Relaxed structures: GaAl5P4Sb2

In GaAl5P4Sb2, one P atom in 8 (site 4 of 4) was replaced by S or Ge. All runs used one cell of 24 atoms, in which the atoms and the lattice relaxed.

GaAl5P4Sb2 (P1), relaxed in r2SCAN (VASP):
24
Lattice="-0.0001 -4.0184 6.63 -0.0005 -4.0183 -6.63 10.4478 2.0099 0.0003" pbc="T T T"
Sb 2.252 -4.02 -4.194
Sb 5.9 -2.008 -4.168
Al 4.634 -4.017 -3.174
Al 0.962 -2.011 -3.214
Al 8.319 -2.009 -3.22
P 1.099 -6.027 -0.837
P 4.644 -4.018 -0.83
P 1.099 -2.008 -0.837
P 8.193 -2.008 -0.803
P 4.644 0.001 -0.83
Ga 5.835 -6.027 -0.154
Al 2.298 -4.018 -0.199
Ga 5.835 -2.009 -0.154
Al 2.299 0.001 -0.199
Al 9.287 -4.017 0.062
Al 9.287 0.001 0.062
Sb 2.252 -4.02 2.436
P 9.26 -4.018 2.502
Sb 5.901 -2.008 2.462
P 9.26 0.001 2.502
Al 0.962 -2.011 3.416
Al 8.32 -2.009 3.41
Al 4.634 -4.017 3.456
P 8.193 -2.008 5.827

GaAl5P4Sb2 (P1), relaxed in PBEsol (VASP):
24
Lattice="-0.0001 -4.0134 6.6166 -0.0009 -4.0125 -6.6161 10.4257 2.0078 0.0005" pbc="T T T"
Sb 2.245 -4.017 -4.192
Sb 5.891 -2.004 -4.163
Al 4.623 -4.011 -3.166
Al 0.956 -2.01 -3.209
Al 8.305 -2.006 -3.208
P 1.094 -6.019 -0.833
P 4.643 -4.01 -0.819
P 1.095 -2.006 -0.833
P 8.172 -2.005 -0.795
P 4.644 0.003 -0.819
Ga 5.825 -6.016 -0.156
Al 2.297 -4.012 -0.21
Ga 5.826 -2.003 -0.156
Al 2.297 0.001 -0.21
Al 9.264 -4.012 0.066
Al 9.265 0.001 0.066
Sb 2.245 -4.017 2.425
P 9.231 -4.013 2.495
Sb 5.891 -2.005 2.454
P 9.232 0 2.495
Al 0.956 -2.01 3.408
Al 8.305 -2.006 3.409
Al 4.624 -4.011 3.451
P 8.173 -2.005 5.821

S substituting for P (site 4 of 4) in GaAl5P4Sb2 (P1), 1 in 8, relaxed in r2SCAN (VASP):
24
Lattice="-0.0049 -4.0372 6.5752 -0.0063 -4.0429 -6.5787 10.5169 2.0346 0.0021" pbc="T T T"
Sb 2.273 -4.052 -4.154
Sb 5.925 -2.013 -4.106
Al 0.967 -2.034 -3.214
Al 8.368 -2.009 -3.201
Al 4.672 -4.05 -3.141
P 1.067 -6.06 -0.847
P 4.648 -4.048 -0.806
S 1.09 -2.031 -0.825
P 8.27 -2.013 -0.801
P 4.67 0.029 -0.814
Ga 5.857 -6.053 -0.15
Al 2.338 -4.134 -0.195
Ga 5.865 -2.009 -0.19
Al 2.362 0.093 -0.208
Al 9.343 -4.021 0.068
Al 9.273 0.006 0.052
Sb 2.261 -4.038 2.437
Sb 5.95 -2.006 2.435
P 9.316 -4.021 2.508
P 9.314 0.015 2.464
Al 4.673 -4.008 3.427
Al 0.947 -2.015 3.364
Al 8.368 -1.998 3.384
P 8.263 -1.995 5.788

S substituting for P (site 4 of 4) in GaAl5P4Sb2 (P1), 1 in 8, relaxed in PBEsol (VASP):
24
Lattice="-0.0055 -4.0338 6.5567 -0.0073 -4.0403 -6.5607 10.4884 2.0352 0.0026" pbc="T T T"
Sb 2.269 -4.054 -4.149
Sb 5.91 -2.01 -4.097
Al 0.966 -2.038 -3.203
Al 8.348 -2.007 -3.19
Al 4.662 -4.048 -3.13
P 1.056 -6.057 -0.841
P 4.647 -4.041 -0.792
S 1.088 -2.03 -0.815
P 8.239 -2.013 -0.794
P 4.671 0.03 -0.803
Ga 5.84 -6.046 -0.153
Al 2.326 -4.126 -0.208
Ga 5.852 -2.004 -0.2
Al 2.352 0.084 -0.224
Al 9.245 0.007 0.049
Al 9.31 -4.016 0.077
Sb 2.253 -4.035 2.428
Sb 5.942 -2.001 2.419
P 9.283 -4.014 2.507
P 9.279 0.018 2.453
Al 4.662 -3.998 3.416
Al 0.939 -2.013 3.354
Al 8.35 -1.992 3.381
P 8.23 -1.987 5.781

Ge substituting for P (site 4 of 4) in GaAl5P4Sb2 (P1), 1 in 8, relaxed in r2SCAN (VASP):
24
Lattice="-0.0054 -3.9477 6.7066 0.0053 -3.9475 -6.7065 10.5813 1.9738 -0.0085" pbc="T T T"
Sb 2.327 -3.927 -4.29
Sb 6.014 -1.975 -4.247
Al 4.666 -3.942 -3.169
Al 0.902 -1.975 -3.235
Al 8.433 -1.956 -3.227
P 1.109 -5.92 -0.856
P 4.711 -3.969 -0.836
Ge 1.069 -1.974 -0.833
P 8.252 -1.963 -0.813
P 4.728 0.022 -0.832
Ga 5.959 -5.911 -0.184
Al 2.356 -3.957 -0.229
Ga 5.912 -1.983 -0.176
Al 2.362 0.009 -0.233
Al 9.398 -3.944 0.017
Al 9.384 -0.003 0.103
Sb 2.326 -3.972 2.421
P 9.365 -3.947 2.458
Sb 5.996 -1.972 2.466
P 9.374 0.001 2.566
Al 4.668 -3.954 3.541
Al 0.959 -1.976 3.48
Al 8.427 -1.99 3.472
P 8.275 -1.984 5.887

Ge substituting for P (site 4 of 4) in GaAl5P4Sb2 (P1), 1 in 8, relaxed in PBEsol (VASP):
24
Lattice="-0.0058 -3.9344 6.6956 0.0055 -3.9339 -6.6953 10.5654 1.9674 -0.0091" pbc="T T T"
Sb 2.322 -3.907 -4.295
Sb 6.014 -1.969 -4.246
Al 4.656 -3.925 -3.162
Al 0.891 -1.967 -3.228
Al 8.426 -1.944 -3.211
P 1.105 -5.901 -0.854
P 4.709 -3.955 -0.826
Ge 1.058 -1.967 -0.824
P 8.234 -1.952 -0.804
P 4.73 0.023 -0.821
Ga 5.953 -5.888 -0.186
Al 2.358 -3.944 -0.245
Ga 5.905 -1.977 -0.176
Al 2.367 0.01 -0.249
Al 9.383 -3.931 0.012
Al 9.362 -0.003 0.119
Sb 2.324 -3.965 2.406
P 9.343 -3.934 2.442
Sb 5.991 -1.965 2.459
P 9.354 0.001 2.567
Al 4.66 -3.943 3.537
Al 0.96 -1.97 3.469
Al 8.416 -1.988 3.475
P 8.259 -1.982 5.884
